Relaxed structures: CoP2O7

In CoP2O7, one O atom in 21 (site 1 of 4) was replaced by N, S or Cl. All runs used one cell of 30 atoms, in which the atoms and the lattice relaxed.

CoP2O7 (C2), spin-polarized, relaxed in r2SCAN:
{"group": "C2", "cell": {"a": 6.559, "b": 7.789, "c": 4.499, "beta": 102.6}, "sites": [["Co", "2a", 0, 0.996, 0], ["O", "2b", 0, 0.4338, 0.5], ["O", "4c", 0.1355, 0.8303, 0.2972], ["O", "4c", 0.1384, 0.1759, 0.267], ["O", "4c", 0.2395, 0.9772, 0.813], ["P", "4c", 0.1995, 0.3495, 0.4086]]}

CoP2O7 (C2), spin-polarized, relaxed in PBEsol (doubtful):
{"group": "C2", "cell": {"a": 6.349, "b": 7.595, "c": 4.355, "beta": 103.31}, "sites": [["Co", "2a", 0, 0.9959, 0], ["O", "2b", 0, 0.4399, 0.5], ["O", "4c", 0.1219, 0.8224, 0.2788], ["O", "4c", 0.1478, 0.1693, 0.2732], ["O", "4c", 0.2384, 0.9873, 0.8211], ["P", "4c", 0.2058, 0.3508, 0.4089]]}

CoP2O7 (C2), spin-polarized, relaxed in r2SCAN+rVV10:
{"group": "C2", "cell": {"a": 6.534, "b": 7.748, "c": 4.49, "beta": 102.71}, "sites": [["Co", "2a", 0, 0.9953, 0], ["O", "2b", 0, 0.4358, 0.5], ["O", "4c", 0.1344, 0.8292, 0.2977], ["O", "4c", 0.1373, 0.1752, 0.2677], ["O", "4c", 0.241, 0.9779, 0.8156], ["P", "4c", 0.1993, 0.3499, 0.4078]]}

N substituting for O (site 1 of 4) in CoP2O7 (C2), 1 in 21, spin-polarized, relaxed in r2SCAN:
{"group": "C2", "cell": {"a": 11.972, "b": 7.614, "c": 6.838, "beta": 96.34}, "sites": [["Co", "2a", 0, 0.0032, 0], ["Co", "4c", 0.1659, 0.5035, 0.6672], ["N", "2b", 0, 0.0573, 0.5], ["O", "4c", 0.0272, 0.518, 0.7661], ["O", "4c", 0.044, 0.8292, 0.188], ["O", "4c", 0.0493, 0.176, 0.1777], ["O", "4c", 0.1149, 0.6776, 0.4914], ["O", "4c", 0.1283, 0.3321, 0.4751], ["O", "4c", 0.14, 0.0107, 0.9036], ["O", "4c", 0.1676, 0.5614, 0.17], ["O", "4c", 0.197, 0.0189, 0.4293], ["O", "4c", 0.2058, 0.3259, 0.8529], ["O", "4c", 0.2188, 0.6746, 0.8461], ["P", "4c", 0.069, 0.6502, 0.2741], ["P", "4c", 0.1004, 0.1515, 0.393], ["P", "4c", 0.2342, 0.1468, 0.9373]]}

N substituting for O (site 1 of 4) in CoP2O7 (C2), 1 in 21, spin-polarized, relaxed in PBEsol (doubtful):
{"group": "C2", "cell": {"a": 11.973, "b": 7.59, "c": 6.833, "beta": 96.62}, "sites": [["Co", "2a", 0, 0.005, 0], ["Co", "4c", 0.166, 0.5034, 0.6663], ["N", "2b", 0, 0.0612, 0.5], ["O", "4c", 0.0267, 0.5135, 0.7654], ["O", "4c", 0.0438, 0.831, 0.1879], ["O", "4c", 0.0521, 0.177, 0.1735], ["O", "4c", 0.1141, 0.6785, 0.493], ["O", "4c", 0.129, 0.3325, 0.4743], ["O", "4c", 0.1387, 0.0116, 0.8986], ["O", "4c", 0.1677, 0.5603, 0.1694], ["O", "4c", 0.1968, 0.014, 0.4294], ["O", "4c", 0.207, 0.3299, 0.8564], ["O", "4c", 0.2184, 0.6761, 0.8431], ["P", "4c", 0.0684, 0.6496, 0.2736], ["P", "4c", 0.0999, 0.1485, 0.394], ["P", "4c", 0.234, 0.1476, 0.9383]]}

N substituting for O (site 1 of 4) in CoP2O7 (C2), 1 in 21, spin-polarized, relaxed in r2SCAN+rVV10 (doubtful):
{"group": "C2", "cell": {"a": 12.293, "b": 7.755, "c": 7.059, "beta": 95.88}, "sites": [["Co", "2a", 0, 0.0016, 0], ["Co", "4c", 0.1651, 0.5047, 0.6677], ["N", "2b", 0, 0.0579, 0.5], ["O", "4c", 0.0237, 0.5226, 0.7669], ["O", "4c", 0.0451, 0.8245, 0.1795], ["O", "4c", 0.0534, 0.1692, 0.1904], ["O", "4c", 0.1109, 0.672, 0.4792], ["O", "4c", 0.1259, 0.3268, 0.485], ["O", "4c", 0.1415, 0.0219, 0.9003], ["O", "4c", 0.1681, 0.5648, 0.1699], ["O", "4c", 0.1954, 0.0258, 0.4335], ["O", "4c", 0.2089, 0.3246, 0.8477], ["O", "4c", 0.2209, 0.6699, 0.857], ["P", "4c", 0.0703, 0.65, 0.2696], ["P", "4c", 0.0999, 0.1506, 0.3982], ["P", "4c", 0.2356, 0.1496, 0.9343]]}

S substituting for O (site 1 of 4) in CoP2O7 (C2), 1 in 21, spin-polarized, relaxed in r2SCAN:
{"group": "C2", "cell": {"a": 12.43, "b": 7.865, "c": 7.203, "beta": 97.1}, "sites": [["Co", "2a", 0, 0.0027, 0], ["Co", "4c", 0.1579, 0.5059, 0.6801], ["O", "4c", 0.0196, 0.5254, 0.767], ["O", "4c", 0.0488, 0.8225, 0.1813], ["O", "4c", 0.0594, 0.1773, 0.182], ["O", "4c", 0.1089, 0.6698, 0.4814], ["O", "4c", 0.1221, 0.3245, 0.4872], ["O", "4c", 0.1392, 0.0249, 0.8952], ["O", "4c", 0.1739, 0.5688, 0.184], ["O", "4c", 0.2049, 0.0358, 0.417], ["O", "4c", 0.2049, 0.3241, 0.8479], ["O", "4c", 0.2163, 0.6664, 0.8705], ["P", "4c", 0.0745, 0.6516, 0.2726], ["P", "4c", 0.111, 0.16, 0.3825], ["P", "4c", 0.2338, 0.1494, 0.927], ["S", "2b", 0, 0.9981, 0.5]]}

S substituting for O (site 1 of 4) in CoP2O7 (C2), 1 in 21, spin-polarized, relaxed in PBEsol (doubtful):
{"group": "C2", "cell": {"a": 12.254, "b": 7.708, "c": 6.983, "beta": 97.87}, "sites": [["Co", "2a", 0, 0.0064, 0], ["Co", "4c", 0.1628, 0.5048, 0.6764], ["O", "4c", 0.0246, 0.5075, 0.7683], ["O", "4c", 0.0413, 0.8213, 0.1888], ["O", "4c", 0.0626, 0.1809, 0.1806], ["O", "4c", 0.1097, 0.6694, 0.4933], ["O", "4c", 0.1238, 0.3278, 0.4958], ["O", "4c", 0.1398, 0.0351, 0.8897], ["O", "4c", 0.1683, 0.5652, 0.1767], ["O", "4c", 0.2063, 0.0222, 0.4247], ["O", "4c", 0.211, 0.678, 0.8513], ["O", "4c", 0.2179, 0.3414, 0.8625], ["P", "4c", 0.068, 0.6419, 0.2749], ["P", "4c", 0.1125, 0.1569, 0.3908], ["P", "4c", 0.2385, 0.156, 0.9335], ["S", "2b", 0, 0.9905, 0.5]]}

S substituting for O (site 1 of 4) in CoP2O7 (C2), 1 in 21, spin-polarized, relaxed in r2SCAN+rVV10:
{"group": "C2", "cell": {"a": 12.398, "b": 7.819, "c": 7.167, "beta": 97.18}, "sites": [["Co", "2a", 0, 0.003, 0], ["Co", "4c", 0.1581, 0.506, 0.6797], ["O", "4c", 0.0201, 0.5246, 0.769], ["O", "4c", 0.0498, 0.8229, 0.1805], ["O", "4c", 0.0601, 0.1793, 0.1799], ["O", "4c", 0.1087, 0.671, 0.4822], ["O", "4c", 0.121, 0.3265, 0.4868], ["O", "4c", 0.1388, 0.0235, 0.8927], ["O", "4c", 0.1739, 0.566, 0.1843], ["O", "4c", 0.2048, 0.0359, 0.4192], ["O", "4c", 0.2058, 0.3244, 0.8471], ["O", "4c", 0.2166, 0.6668, 0.87], ["P", "4c", 0.0744, 0.6508, 0.2722], ["P", "4c", 0.1107, 0.1606, 0.3819], ["P", "4c", 0.2338, 0.1482, 0.9262], ["S", "2b", 0, 0.9975, 0.5]]}

Cl substituting for O (site 1 of 4) in CoP2O7 (C2), 1 in 21, spin-polarized, relaxed in r2SCAN:
{"group": "C2", "cell": {"a": 12.399, "b": 7.848, "c": 7.264, "beta": 97.12}, "sites": [["Cl", "2b", 0, 0.0057, 0.5], ["Co", "2a", 0, 0.0004, 0], ["Co", "4c", 0.1561, 0.5063, 0.6835], ["O", "4c", 0.017, 0.5245, 0.7636], ["O", "4c", 0.0515, 0.8198, 0.1792], ["O", "4c", 0.0578, 0.1813, 0.181], ["O", "4c", 0.1099, 0.6694, 0.4827], ["O", "4c", 0.1232, 0.322, 0.488], ["O", "4c", 0.1389, 0.0228, 0.9043], ["O", "4c", 0.1782, 0.568, 0.1903], ["O", "4c", 0.2009, 0.3233, 0.8491], ["O", "4c", 0.2038, 0.0338, 0.4069], ["O", "4c", 0.2128, 0.6678, 0.8742], ["P", "4c", 0.0774, 0.652, 0.2749], ["P", "4c", 0.1139, 0.1636, 0.375], ["P", "4c", 0.233, 0.1491, 0.9275]]}

Cl substituting for O (site 1 of 4) in CoP2O7 (C2), 1 in 21, spin-polarized, relaxed in PBEsol:
{"group": "C2", "cell": {"a": 12.453, "b": 7.846, "c": 7.253, "beta": 97.28}, "sites": [["Cl", "2b", 0, 0.0035, 0.5], ["Co", "2a", 0, 0.9991, 0], ["Co", "4c", 0.1563, 0.5063, 0.6817], ["O", "4c", 0.018, 0.5249, 0.7668], ["O", "4c", 0.0509, 0.8229, 0.1785], ["O", "4c", 0.0575, 0.1773, 0.1793], ["O", "4c", 0.1098, 0.6714, 0.4826], ["O", "4c", 0.1211, 0.3234, 0.4857], ["O", "4c", 0.1393, 0.0221, 0.9015], ["O", "4c", 0.1765, 0.5681, 0.1867], ["O", "4c", 0.2018, 0.3247, 0.8484], ["O", "4c", 0.2039, 0.0318, 0.4119], ["O", "4c", 0.2145, 0.6693, 0.8704], ["P", "4c", 0.0762, 0.6519, 0.2737], ["P", "4c", 0.1137, 0.1616, 0.3761], ["P", "4c", 0.2331, 0.1496, 0.9285]]}

Cl substituting for O (site 1 of 4) in CoP2O7 (C2), 1 in 21, spin-polarized, relaxed in r2SCAN+rVV10:
{"group": "C2", "cell": {"a": 12.373, "b": 7.804, "c": 7.226, "beta": 97.14}, "sites": [["Cl", "2b", 0, 0.0052, 0.5], ["Co", "2a", 0, 0.0009, 0], ["Co", "4c", 0.1561, 0.5068, 0.6837], ["O", "4c", 0.0168, 0.523, 0.7649], ["O", "4c", 0.0525, 0.8199, 0.1793], ["O", "4c", 0.0582, 0.1843, 0.18], ["O", "4c", 0.1096, 0.6699, 0.4843], ["O", "4c", 0.1227, 0.3232, 0.4895], ["O", "4c", 0.1386, 0.0214, 0.9029], ["O", "4c", 0.1788, 0.5658, 0.1919], ["O", "4c", 0.2011, 0.3239, 0.8493], ["O", "4c", 0.2039, 0.0337, 0.4081], ["O", "4c", 0.2123, 0.6682, 0.874], ["P", "4c", 0.0775, 0.6512, 0.275], ["P", "4c", 0.1138, 0.1643, 0.375], ["P", "4c", 0.2327, 0.148, 0.9269]]}
